Crystal record: PbCd5S6 (P3m1)

The starting structure is that of CdS (F-43m), with 1/6 of the Cd replaced by Pb in one ordered arrangement.

We optimised the atoms and lattice with plane-wave PBEsol in VASP, keeping the symmetry. We then ran the hybrid HSE06 (VASP) on the result. For comparison we relaxed it with the machine-learned potential PET-OMat-S.

Computing times, on virtual CPUs of a shared Intel Xeon server
Method | k-points | One run
PBEsol (VASP) | 9×9×2 | 96 s on 4 CPUs
SCAN (VASP) | 9×9×2 | 46 min on 2 CPUs
HSE06 (VASP) | 5×5×1 | 6.9 min on 8 CPUs
PET-OMat-S | n/a | under 1 s on 1 CPU
One run is the wall time to compute the 12-atom cell from scratch, at fixed geometry with those k-points, plus any analysis of its bands, orbitals and charges, which differs between methods.

A machine-learned potential finds that this structure, once disturbed, distorts and gains at least 28 meV per atom. Spin-orbit coupling is left out of the properties listed below, though the crystal holds Pb. The formation energy's elemental references include the S8 molecule.

The crystal is trigonal, P3m1 (No. 156), with a = 4.150 Å, c = 21.104 Å. Its sites are S 1a (0, 0, 0.1288), 1b (1/3, 2/3, 0.2874), 1c (2/3, 1/3, 0.4461), 1a (0, 0, 0.6044), 1b (1/3, 2/3, 0.8101), 1c (2/3, 1/3, 0.9703); Cd 1a (0, 0, 0.0080), 1b (1/3, 2/3, 0.1667), 1c (2/3, 1/3, 0.3253), 1a (0, 0, 0.4837), 1c (2/3, 1/3, 0.8498); Pb 1b (1/3, 2/3, 0.6693). Cd has 4 S at 2.52 to 2.55 Å; Pb has 4 S at 2.76 to 2.97 Å.

Method | Band gap (eV) | Formation energy (eV/atom) | Volume per atom (Å³)
PBEsol | 1.13 | −0.553 | 26.23
HSE06 | 2.13 | n/a | n/a
PET-OMat-S | n/a | −0.590 | 27.59

In PBEsol the gap is nearly direct; the valence edge is mainly S p; the conduction edge is mainly Cd s and S s.

At 0 K, PET-OMat-S finds a vibration that is very soft or unstable.